Relaxed structures: BaSiO3

In BaSiO3, every Si atom was replaced by Ge or Sn. Each began in the structure of BaSiO3, and the atoms and the lattice relaxed within its symmetry.

BaGeO3 (Amm2), held on the lattice of BaSiO3, relaxed in PBEsol (VASP):
{"group": "Amm2", "cell": {"a": 3.192, "b": 6.334, "c": 6.505}, "sites": [["Ba", "2a", 0, 0, 0.0283], ["Ge", "2b", 0.5, 0, 0.5668], ["O", "2a", 0, 0, 0.4347], ["O", "4e", 0.5, 0.2214, 0.725]]}
